Relaxed structures: BeCd3S2Se2

Biaxial strain was applied to BeCd3S2Se2 in the (10-10) plane. Positive strain is tensile. Indices refer to the conventional cell of the ordered crystal (R3m). The atoms and the rest of the lattice relaxed, so that the only stress is the imposed one.

BeCd3S2Se2 (R3m), relaxed in BEEF-vdW (VASP):
{"group": "R3m", "cell": {"a": 4.121, "c": 41.092}, "sites": [["Be", "3a", 0, 0, 0.2547], ["Cd", "3a", 0, 0, 0.5071], ["Cd", "3a", 0, 0, 0.7473], ["Cd", "3a", 0, 0, 0.9948], ["S", "3a", 0, 0, 0.0569], ["S", "3a", 0, 0, 0.3049], ["Se", "3a", 0, 0, 0.5722], ["Se", "3a", 0, 0, 0.8121]]}

BeCd3S2Se2 (R3m), relaxed in r2SCAN+rVV10 (our DFT code):
{"group": "R3m", "cell": {"a": 4.039, "c": 40.389}, "sites": [["Be", "3a", 0, 0, 0.2543], ["Cd", "3a", 0, 0, 0.507], ["Cd", "3a", 0, 0, 0.7475], ["Cd", "3a", 0, 0, 0.9951], ["S", "3a", 0, 0, 0.0571], ["S", "3a", 0, 0, 0.3053], ["Se", "3a", 0, 0, 0.5717], ["Se", "3a", 0, 0, 0.812]]}

BeCd3S2Se2 (R3m), -0.5% biaxial strain in the (10-10) plane, relaxed in r2SCAN (our DFT code):
{"group": "Cm", "cell": {"a": 7.077, "b": 4.043, "c": 13.627, "beta": 99.74}, "sites": [["Be", "2a", 0.2529, 0, 0.7632], ["Cd", "2a", 0.0081, 0.5, 0.5203], ["Cd", "2a", 0.2482, 0.5, 0.242], ["Cd", "2a", 0.4955, 0.5, 0.9848], ["S", "2a", 0.0569, 0, 0.1717], ["S", "2a", 0.3047, 0, 0.9163], ["Se", "2a", 0.0716, 0.5, 0.7154], ["Se", "2a", 0.3122, 0.5, 0.4364]]}

BeCd3S2Se2 (R3m), -0.5% biaxial strain in the (10-10) plane, relaxed in PBEsol (our DFT code):
{"group": "Cm", "cell": {"a": 7.017, "b": 4.009, "c": 13.501, "beta": 99.74}, "sites": [["Be", "2a", 0.253, 0, 0.7622], ["Cd", "2a", 0.0079, 0.5, 0.5206], ["Cd", "2a", 0.2481, 0.5, 0.2417], ["Cd", "2a", 0.4955, 0.5, 0.9848], ["S", "2a", 0.057, 0, 0.1719], ["S", "2a", 0.3048, 0, 0.9165], ["Se", "2a", 0.0716, 0.5, 0.716], ["Se", "2a", 0.312, 0.5, 0.4365]]}

BeCd3S2Se2 (R3m), -0.5% biaxial strain in the (10-10) plane, relaxed in BEEF-vdW (VASP):
{"group": "Cm", "cell": {"a": 7.178, "b": 4.1, "c": 13.829, "beta": 99.75}, "sites": [["Be", "2a", 0.2527, 0, 0.7639], ["Cd", "2a", 0.0088, 0.5, 0.5212], ["Cd", "2a", 0.2481, 0.5, 0.2417], ["Cd", "2a", 0.495, 0.5, 0.9842], ["S", "2a", 0.0566, 0, 0.1709], ["S", "2a", 0.3041, 0, 0.915], ["Se", "2a", 0.072, 0.5, 0.7167], ["Se", "2a", 0.3127, 0.5, 0.4365]]}

BeCd3S2Se2 (R3m), -0.5% biaxial strain in the (10-10) plane, relaxed in r2SCAN+rVV10 (our DFT code):
{"group": "Cm", "cell": {"a": 7.038, "b": 4.019, "c": 13.59, "beta": 99.7}, "sites": [["Be", "2a", 0.2528, 0, 0.7627], ["Cd", "2a", 0.0083, 0.5, 0.5207], ["Cd", "2a", 0.2482, 0.5, 0.2422], ["Cd", "2a", 0.4956, 0.5, 0.9851], ["S", "2a", 0.0568, 0, 0.1716], ["S", "2a", 0.3046, 0, 0.9161], ["Se", "2a", 0.0714, 0.5, 0.7154], ["Se", "2a", 0.3122, 0.5, 0.4362]]}

BeCd3S2Se2 (R3m), +0.5% biaxial strain in the (10-10) plane, relaxed in r2SCAN (our DFT code):
{"group": "Cm", "cell": {"a": 6.997, "b": 4.083, "c": 13.774, "beta": 99.98}, "sites": [["Be", "2a", 0.2441, 0.5, 0.2365], ["Cd", "2a", 0.0053, 0, 0.0146], ["Cd", "2a", 0.2533, 0, 0.7574], ["Cd", "2a", 0.4945, 0, 0.4793], ["S", "2a", 0.194, 0.5, 0.0842], ["S", "2a", 0.4426, 0.5, 0.8288], ["Se", "2a", 0.1881, 0, 0.564], ["Se", "2a", 0.4282, 0, 0.2852]]}

BeCd3S2Se2 (R3m), +0.5% biaxial strain in the (10-10) plane, relaxed in PBEsol (our DFT code):
{"group": "Cm", "cell": {"a": 6.939, "b": 4.049, "c": 13.647, "beta": 99.99}, "sites": [["Be", "2a", 0.2449, 0.5, 0.2374], ["Cd", "2a", 0.0054, 0, 0.0146], ["Cd", "2a", 0.2534, 0, 0.7577], ["Cd", "2a", 0.4941, 0, 0.4791], ["S", "2a", 0.194, 0.5, 0.0841], ["S", "2a", 0.4425, 0.5, 0.8286], ["Se", "2a", 0.1879, 0, 0.5639], ["Se", "2a", 0.4279, 0, 0.2846]]}

BeCd3S2Se2 (R3m), +0.5% biaxial strain in the (10-10) plane, relaxed in BEEF-vdW (VASP):
{"group": "Cm", "cell": {"a": 7.1, "b": 4.142, "c": 13.977, "beta": 99.96}, "sites": [["Be", "2a", 0.2564, 0, 0.7643], ["Cd", "2a", 0.0057, 0.5, 0.5216], ["Cd", "2a", 0.2467, 0.5, 0.2422], ["Cd", "2a", 0.4945, 0.5, 0.9846], ["S", "2a", 0.0572, 0, 0.1704], ["S", "2a", 0.3056, 0, 0.9144], ["Se", "2a", 0.0722, 0.5, 0.7163], ["Se", "2a", 0.3117, 0.5, 0.4362]]}

BeCd3S2Se2 (R3m), +0.5% biaxial strain in the (10-10) plane, relaxed in r2SCAN+rVV10 (our DFT code):
{"group": "Cm", "cell": {"a": 6.956, "b": 4.06, "c": 13.738, "beta": 99.97}, "sites": [["Be", "2a", 0.2556, 0, 0.7631], ["Cd", "2a", 0.0057, 0.5, 0.5212], ["Cd", "2a", 0.2468, 0.5, 0.2429], ["Cd", "2a", 0.4948, 0.5, 0.9857], ["S", "2a", 0.0574, 0, 0.171], ["S", "2a", 0.306, 0, 0.9155], ["Se", "2a", 0.072, 0.5, 0.7148], ["Se", "2a", 0.3118, 0.5, 0.4358]]}

BeCd3S2Se2 (R3m), +1% biaxial strain in the (10-10) plane, relaxed in r2SCAN (our DFT code):
{"group": "Cm", "cell": {"a": 6.959, "b": 4.104, "c": 13.847, "beta": 100.1}, "sites": [["Be", "2a", 0.2573, 0, 0.7637], ["Cd", "2a", 0.0043, 0.5, 0.5209], ["Cd", "2a", 0.246, 0.5, 0.2429], ["Cd", "2a", 0.4943, 0.5, 0.9856], ["S", "2a", 0.0577, 0, 0.171], ["S", "2a", 0.3068, 0, 0.9155], ["Se", "2a", 0.072, 0.5, 0.7146], ["Se", "2a", 0.3117, 0.5, 0.4359]]}

BeCd3S2Se2 (R3m), +1% biaxial strain in the (10-10) plane, relaxed in PBEsol (our DFT code):
{"group": "Cm", "cell": {"a": 6.902, "b": 4.069, "c": 13.72, "beta": 100.12}, "sites": [["Be", "2a", 0.2561, 0, 0.7628], ["Cd", "2a", 0.0049, 0.5, 0.5211], ["Cd", "2a", 0.2459, 0.5, 0.2426], ["Cd", "2a", 0.4942, 0.5, 0.9857], ["S", "2a", 0.0578, 0, 0.1712], ["S", "2a", 0.3066, 0, 0.9157], ["Se", "2a", 0.0723, 0.5, 0.7151], ["Se", "2a", 0.3122, 0.5, 0.4359]]}

BeCd3S2Se2 (R3m), +1% biaxial strain in the (10-10) plane, relaxed in BEEF-vdW (VASP):
{"group": "Cm", "cell": {"a": 7.063, "b": 4.162, "c": 14.051, "beta": 100.06}, "sites": [["Be", "2a", 0.242, 0.5, 0.2354], ["Cd", "2a", 0.0057, 0, 0.0152], ["Cd", "2a", 0.254, 0, 0.7575], ["Cd", "2a", 0.4957, 0, 0.4783], ["S", "2a", 0.1936, 0.5, 0.0858], ["S", "2a", 0.4426, 0.5, 0.8298], ["Se", "2a", 0.1886, 0, 0.564], ["Se", "2a", 0.4277, 0, 0.284]]}

BeCd3S2Se2 (R3m), +1% biaxial strain in the (10-10) plane, relaxed in r2SCAN+rVV10 (our DFT code):
{"group": "Cm", "cell": {"a": 6.917, "b": 4.08, "c": 13.812, "beta": 100.11}, "sites": [["Be", "2a", 0.2432, 0.5, 0.2367], ["Cd", "2a", 0.0056, 0, 0.0141], ["Cd", "2a", 0.2538, 0, 0.7568], ["Cd", "2a", 0.4956, 0, 0.4787], ["S", "2a", 0.1933, 0.5, 0.0847], ["S", "2a", 0.4423, 0.5, 0.8292], ["Se", "2a", 0.1884, 0, 0.5644], ["Se", "2a", 0.4278, 0, 0.2854]]}

BeCd3S2Se2 (R3m), +1% biaxial strain in the (10-10) plane, other dimensions held, relaxed in r2SCAN (our DFT code):
{"group": "Cm", "cell": {"a": 7.037, "b": 4.104, "c": 13.833, "beta": 99.76}, "sites": [["Be", "2a", 0.2566, 0, 0.764], ["Cd", "2a", 0.0057, 0.5, 0.5203], ["Cd", "2a", 0.2461, 0.5, 0.2425], ["Cd", "2a", 0.494, 0.5, 0.9853], ["S", "2a", 0.0572, 0, 0.1713], ["S", "2a", 0.3058, 0, 0.916], ["Se", "2a", 0.0722, 0.5, 0.7147], ["Se", "2a", 0.3125, 0.5, 0.4361]]}

BeCd3S2Se2 (R3m), +1% biaxial strain in the (10-10) plane, other dimensions held, relaxed in PBEsol (our DFT code):
{"group": "Cm", "cell": {"a": 6.978, "b": 4.069, "c": 13.706, "beta": 99.77}, "sites": [["Be", "2a", 0.2558, 0, 0.763], ["Cd", "2a", 0.0059, 0.5, 0.5205], ["Cd", "2a", 0.2461, 0.5, 0.2422], ["Cd", "2a", 0.4939, 0.5, 0.9854], ["S", "2a", 0.0574, 0, 0.1715], ["S", "2a", 0.3057, 0, 0.9162], ["Se", "2a", 0.0725, 0.5, 0.7151], ["Se", "2a", 0.3127, 0.5, 0.4362]]}

BeCd3S2Se2 (R3m), +1% biaxial strain in the (10-10) plane, other dimensions held, relaxed in BEEF-vdW (VASP):
{"group": "Cm", "cell": {"a": 7.138, "b": 4.162, "c": 14.038, "beta": 99.76}, "sites": [["Be", "2a", 0.2571, 0, 0.7648], ["Cd", "2a", 0.0058, 0.5, 0.5212], ["Cd", "2a", 0.2461, 0.5, 0.2421], ["Cd", "2a", 0.4939, 0.5, 0.9845], ["S", "2a", 0.057, 0, 0.1704], ["S", "2a", 0.3054, 0, 0.9145], ["Se", "2a", 0.0725, 0.5, 0.7161], ["Se", "2a", 0.3123, 0.5, 0.4363]]}

BeCd3S2Se2 (R3m), +1% biaxial strain in the (10-10) plane, other dimensions held, relaxed in r2SCAN+rVV10 (our DFT code):
{"group": "Cm", "cell": {"a": 6.996, "b": 4.08, "c": 13.796, "beta": 99.73}, "sites": [["Be", "2a", 0.2563, 0, 0.7635], ["Cd", "2a", 0.0059, 0.5, 0.5208], ["Cd", "2a", 0.2461, 0.5, 0.2428], ["Cd", "2a", 0.4939, 0.5, 0.9856], ["S", "2a", 0.0572, 0, 0.1711], ["S", "2a", 0.3056, 0, 0.9157], ["Se", "2a", 0.0723, 0.5, 0.7146], ["Se", "2a", 0.3126, 0.5, 0.4359]]}
